Relaxed structures: W3P

The amount of Se in W3P was varied, by putting it in place of one P atom in cells of 32 and 16 atoms. In each cell the atoms and the lattice relaxed.

W3P (I-42m), relaxed in r2SCAN (our DFT code):
{"group": "I-42m", "cell": {"a": 9.823, "c": 4.822}, "sites": [["P", "8f", 0, 0.2921, 0], ["W", "8g", 0, 0.3542, 0.5], ["W", "8i", 0.0938, 0.0938, 0.2666], ["W", "8i", 0.1997, 0.1997, 0.7716]]}

W3P (I-42m), relaxed in AM05 (VASP):
{"group": "I-42m", "cell": {"a": 9.742, "c": 4.799}, "sites": [["P", "8f", 0, 0.2918, 0], ["W", "8g", 0, 0.3544, 0.5], ["W", "8i", 0.0934, 0.0934, 0.268], ["W", "8i", 0.2003, 0.2003, 0.7704]]}

W3P (I-42m), relaxed in r2SCAN+SOC (our DFT code):
{"group": "I-42m", "cell": {"a": 9.822, "c": 4.822}, "sites": [["P", "8f", 0, 0.2921, 0], ["W", "8g", 0, 0.3541, 0.5], ["W", "8i", 0.094, 0.094, 0.2668], ["W", "8i", 0.1995, 0.1995, 0.7714]]}

W3P (I-42m), relaxed in HSE06 (our DFT code):
{"group": "I-42m", "cell": {"a": 9.804, "c": 4.803}, "sites": [["P", "8f", 0, 0.2919, 0], ["W", "8g", 0, 0.3542, 0.5], ["W", "8i", 0.0939, 0.0939, 0.2659], ["W", "8i", 0.1995, 0.1995, 0.7715]]}

Se substituting for P in W3P (I-42m), 12.5% Se, relaxed in r2SCAN (our DFT code):
32
Lattice="4.9188 -4.9292 -2.4243 4.9188 4.9292 2.4243 0 0.0062 9.6848" pbc="T T T"
W 4.866 -3.465 -1.204
W 4.024 -0.964 -0.118
W 6.884 -1.947 0.107
P 4.937 -2.886 1.216
Se 2.042 0.001 1.211
P 7.79 0.001 1.211
W 2.973 -2.012 2.322
W 6.884 1.948 2.314
W 5.838 -0.921 2.506
W 4.024 0.966 2.539
W 4.925 -3.486 3.634
W 8.397 0.002 3.64
W 4.866 3.467 3.626
W 1.43 -0.016 3.702
W 3.997 -0.927 4.758
W 5.847 0.929 4.769
W 6.88 -1.956 4.948
W 2.942 1.982 4.967
P 4.915 -2.873 6.05
P 2.061 0.004 6.053
P 7.799 0.004 6.053
P 4.915 2.88 6.056
W 2.942 -1.974 7.139
W 6.88 1.964 7.158
W 5.847 -0.921 7.337
W 3.997 0.935 7.348
W 1.43 0.024 8.404
W 8.397 0.006 8.466
W 4.925 3.494 8.472
W 5.838 0.929 9.6
W 2.973 2.02 9.784
P 4.937 2.893 10.89

Se substituting for P in W3P (I-42m), 12.5% Se, relaxed in PBEsol (our DFT code):
32
Lattice="4.8979 -4.9074 -2.4205 4.8979 4.9074 2.4205 0 0.0065 9.669" pbc="T T T"
W 4.849 -3.453 -1.203
W 4.007 -0.956 -0.123
W 6.858 -1.943 0.109
P 4.916 -2.873 1.213
Se 2.036 0.001 1.209
P 7.756 0.001 1.209
W 2.957 -2.005 2.314
W 6.858 1.945 2.308
W 5.813 -0.917 2.507
W 4.007 0.958 2.541
W 4.905 -3.473 3.629
W 8.363 0.003 3.633
W 4.849 3.455 3.621
W 1.423 -0.016 3.686
W 3.981 -0.922 4.743
W 5.821 0.923 4.755
W 6.854 -1.951 4.943
W 2.925 1.974 4.96
P 4.892 -2.858 6.04
P 2.05 0.004 6.043
P 7.765 0.004 6.043
P 4.892 2.866 6.046
W 2.925 -1.966 7.126
W 6.854 1.959 7.143
W 5.821 -0.915 7.332
W 3.981 0.93 7.343
W 1.423 0.024 8.4
W 8.363 0.005 8.453
W 4.905 3.481 8.457
W 5.813 0.925 9.579
W 2.957 2.013 9.772
P 4.916 2.881 10.873

Se substituting for P in W3P (I-42m), 12.5% Se, relaxed in r2SCAN+SOC (our DFT code):
32
Lattice="4.9175 -4.9277 -2.4243 4.9175 4.9277 2.4243 0 0.0058 9.6852" pbc="T T T"
W 4.862 -3.463 -1.203
W 4.021 -0.965 -0.118
W 6.881 -1.944 0.108
P 4.937 -2.886 1.216
Se 2.039 0.001 1.211
P 7.788 0.001 1.211
W 2.974 -2.011 2.321
W 6.881 1.946 2.314
W 5.838 -0.922 2.506
W 4.021 0.967 2.54
W 4.924 -3.485 3.634
W 8.394 0.002 3.641
W 4.862 3.464 3.625
W 1.432 -0.017 3.704
W 3.995 -0.93 4.758
W 5.846 0.929 4.768
W 6.876 -1.954 4.949
W 2.943 1.98 4.968
P 4.914 -2.873 6.051
P 2.061 0.004 6.053
P 7.796 0.004 6.053
P 4.914 2.88 6.056
W 2.943 -1.972 7.139
W 6.876 1.961 7.157
W 5.846 -0.922 7.339
W 3.995 0.937 7.348
W 1.432 0.024 8.403
W 8.394 0.006 8.466
W 4.924 3.492 8.472
W 5.838 0.93 9.6
W 2.974 2.018 9.785
P 4.937 2.893 10.89

Se substituting for P in W3P (I-42m), 12.5% Se, relaxed in HSE06 (our DFT code):
32
Lattice="4.9092 -4.9212 -2.4123 4.9092 4.9212 2.4123 0 0.0065 9.636" pbc="T T T"
W 4.865 -3.463 -1.199
W 4.015 -0.959 -0.113
W 6.871 -1.942 0.107
P 4.923 -2.878 1.207
Se 2.044 0.001 1.204
P 7.776 0.001 1.204
W 2.964 -2.005 2.311
W 6.871 1.944 2.302
W 5.827 -0.923 2.485
W 4.015 0.96 2.522
W 4.916 -3.48 3.614
W 8.381 0.002 3.622
W 4.865 3.465 3.608
W 1.426 -0.014 3.677
W 3.986 -0.926 4.737
W 5.834 0.928 4.749
W 6.864 -1.95 4.92
W 2.94 1.976 4.94
P 4.906 -2.865 6.018
P 2.057 0.004 6.022
P 7.781 0.004 6.022
P 4.906 2.873 6.027
W 2.94 -1.968 7.105
W 6.864 1.958 7.125
W 5.834 -0.92 7.296
W 3.986 0.934 7.308
W 1.426 0.023 8.368
W 8.381 0.006 8.423
W 4.916 3.488 8.431
W 5.827 0.931 9.56
W 2.964 2.013 9.734
P 4.923 2.886 10.838

Se substituting for P in W3P (I-42m), 25% Se, relaxed in r2SCAN (our DFT code):
16
Lattice="0 -0.0145 -4.8569 -4.9273 4.9368 -2.4138 4.9273 4.9368 -2.4138" pbc="T T T"
W -0.044 8.398 -8.494
W 0.922 5.846 -7.347
W -1.97 6.964 -7.142
Se -2.86 4.926 -6.057
P 2.882 4.926 -6.057
P 0.014 7.82 -6.058
W -1.97 2.888 -4.971
W 1.968 6.877 -4.951
W 0.922 4.006 -4.766
W -0.89 5.907 -4.713
W -0.044 1.453 -3.619
W -3.503 4.933 -3.628
W 3.479 4.933 -3.628
W -0.89 3.96 -2.543
W 1.968 2.989 -2.306
P 0.014 2.047 -1.199

Se substituting for P in W3P (I-42m), 25% Se, relaxed in PBEsol (our DFT code):
16
Lattice="0 -0.0133 -4.8538 -4.9047 4.9129 -2.4134 4.9047 4.9129 -2.4134" pbc="T T T"
W -0.04 8.362 -8.489
W 0.919 5.819 -7.351
W -1.964 6.93 -7.136
Se -2.847 4.903 -6.054
P 2.867 4.903 -6.054
P 0.012 7.78 -6.054
W -1.964 2.876 -4.971
W 1.962 6.85 -4.953
W 0.919 3.987 -4.757
W -0.887 5.874 -4.703
W -0.04 1.444 -3.618
W -3.488 4.91 -3.627
W 3.465 4.91 -3.627
W -0.887 3.945 -2.55
W 1.962 2.969 -2.301
P 0.012 2.039 -1.199

Se substituting for P in W3P (I-42m), 25% Se, relaxed in AM05 (VASP):
16
Lattice="0 -0.0137 -4.8336 -4.8854 4.894 -2.4029 4.8854 4.894 -2.4029" pbc="T T T"
W -0.038 8.331 -8.451
W 0.911 5.792 -7.319
W -1.96 6.905 -7.117
Se -2.832 4.884 -6.028
P 2.854 4.884 -6.028
P 0.011 7.747 -6.027
W -1.96 2.862 -4.94
W 1.958 6.826 -4.921
W 0.911 3.976 -4.738
W -0.879 5.846 -4.684
W -0.038 1.436 -3.605
W -3.479 4.891 -3.611
W 3.451 4.891 -3.611
W -0.879 3.935 -2.539
W 1.958 2.955 -2.301
P 0.011 2.034 -1.195

Se substituting for P in W3P (I-42m), 25% Se, relaxed in r2SCAN+SOC (our DFT code):
16
Lattice="0 -0.0158 -4.8635 -4.9251 4.9321 -2.4158 4.9251 4.9321 -2.4158" pbc="T T T"
W -0.045 8.388 -8.506
W 0.924 5.841 -7.357
W -1.966 6.955 -7.147
Se -2.857 4.92 -6.063
P 2.879 4.92 -6.063
P 0.015 7.812 -6.066
W -1.966 2.885 -4.98
W 1.964 6.868 -4.958
W 0.924 4 -4.77
W -0.891 5.905 -4.713
W -0.045 1.453 -3.621
W -3.498 4.928 -3.632
W 3.476 4.928 -3.632
W -0.891 3.952 -2.55
W 1.964 2.989 -2.306
P 0.015 2.044 -1.197

Se substituting for P in W3P (I-42m), 25% Se, relaxed in HSE06 (our DFT code):
16
Lattice="0 -0.0132 -4.8319 -4.9161 4.9295 -2.4027 4.9161 4.9295 -2.4027" pbc="T T T"
W -0.037 8.389 -8.447
W 0.92 5.842 -7.306
W -1.966 6.949 -7.108
Se -2.852 4.92 -6.027
P 2.875 4.92 -6.027
P 0.011 7.805 -6.025
W -1.966 2.89 -4.945
W 1.964 6.867 -4.926
W 0.92 3.997 -4.747
W -0.891 5.895 -4.694
W -0.037 1.45 -3.606
W -3.496 4.926 -3.611
W 3.471 4.926 -3.611
W -0.891 3.958 -2.527
W 1.964 2.985 -2.295
P 0.011 2.048 -1.197
